Relaxed structures: Ba8Sr6Ir

One point defect at a time was put into Ba8Sr6Ir: Sr vacancy; C interstitial. The perfect cell has 30 atoms. Its lattice was held, and the atoms relaxed.

A neutral Sr vacancy in Ba8Sr6Ir (R-3), 30-atom cell, relaxed in r2SCAN:
29
Lattice="11.8027 0 0 -5.9014 -10.2215 0 5.9014 3.4072 -14.5605" pbc="T T T"
Ir 5.913 3.398 -14.539
Ba 9.286 -6.423 -12.88
Ba 5.91 -3.474 -12.865
Ba 1.609 -4.963 -12.798
Ba 6.701 1.03 -12.846
Sr 10.083 -1.93 -12.678
Sr 14.282 -0.63 -12.678
Sr 9.355 0.578 -9.193
Sr 13.485 1.843 -9.167
Sr 12.581 -2.439 -9.112
Ba -0.08 -6.824 -9.007
Ba 4.288 -5.275 -9.006
Ba 8.381 -3.839 -8.982
Ba 5.101 -1.046 -9.02
Ir 5.899 -3.399 -7.269
Ba 6.719 -5.751 -5.55
Ba 11.79 0.017 -5.589
Sr 2.469 -7.349 -5.491
Ba 3.472 -2.903 -5.511
Ba 7.534 -1.513 -5.535
Sr -1.727 -8.649 -5.405
Sr -0.726 -4.418 -5.411
Sr 0.782 -9.156 -1.962
Sr 1.716 -4.981 -1.86
Sr -2.479 -6.216 -1.84
Ba 10.223 -1.896 -1.774
Ba 5.099 -7.842 -1.71
Ba 2.465 -0.44 -1.687
Ba 5.89 -3.315 -1.602

A neutral Sr vacancy in Ba8Sr6Ir (R-3), 30-atom cell, relaxed in PBEsol:
29
Lattice="11.4457 0 0 -5.7228 -9.9123 0 5.7228 3.3041 -14.1078" pbc="T T T"
Ir 0.002 -6.605 -14.091
Ba 8.985 -6.204 -12.441
Ba 1.586 -4.773 -12.387
Ba 5.727 -3.338 -12.43
Ba 6.535 0.996 -12.418
Sr 9.799 -1.875 -12.31
Sr 13.862 -0.55 -12.311
Sr 9.052 0.515 -8.867
Sr 13.068 1.813 -8.852
Ba -0.063 -6.619 -8.752
Ba 4.145 -5.159 -8.766
Sr 12.234 -2.367 -8.818
Ba 4.932 -0.995 -8.767
Ba 8.152 -3.737 -8.739
Ir 5.718 -3.307 -7.05
Ba 6.528 -5.614 -5.358
Ba 11.436 0.007 -5.383
Sr -1.651 -8.431 -5.259
Sr 2.408 -7.107 -5.326
Sr -0.75 -4.285 -5.271
Ba 3.33 -2.831 -5.328
Ba 7.318 -1.454 -5.338
Sr 0.778 -8.892 -1.844
Sr -2.422 -6.053 -1.77
Sr 1.635 -4.798 -1.784
Ba 4.923 -7.579 -1.687
Ba 9.885 -1.857 -1.732
Ba 2.417 -0.428 -1.66
Ba 5.706 -3.229 -1.605

A neutral C interstitial in Ba8Sr6Ir (R-3), 30-atom cell, relaxed in r2SCAN:
{"group": "R-3", "cell": {"a": 11.803, "c": 43.682}, "sites": [["Ba", "6c", 0, 0, 0.1243], ["Ba", "6c", 0, 0, 0.3767], ["Ba", "18f", 0.0506, 0.8168, 0.7888], ["Ba", "18f", 0.0586, 0.8248, 0.2893], ["C", "3a", 0, 0, 0], ["Ir", "6c", 0, 0, 0.2501], ["Sr", "18f", 0.0504, 0.8394, 0.036], ["Sr", "18f", 0.0572, 0.8212, 0.541]]}

A neutral C interstitial in Ba8Sr6Ir (R-3), 30-atom cell, relaxed in PBEsol:
{"group": "R-3", "cell": {"a": 11.446, "c": 42.324}, "sites": [["Ba", "6c", 0, 0, 0.1243], ["Ba", "6c", 0, 0, 0.3758], ["Ba", "18f", 0.0495, 0.8136, 0.7896], ["Ba", "18f", 0.0565, 0.8208, 0.2899], ["C", "3a", 0, 0, 0], ["Ir", "6c", 0, 0, 0.2498], ["Sr", "18f", 0.0473, 0.834, 0.0367], ["Sr", "18f", 0.0532, 0.8176, 0.5416]]}
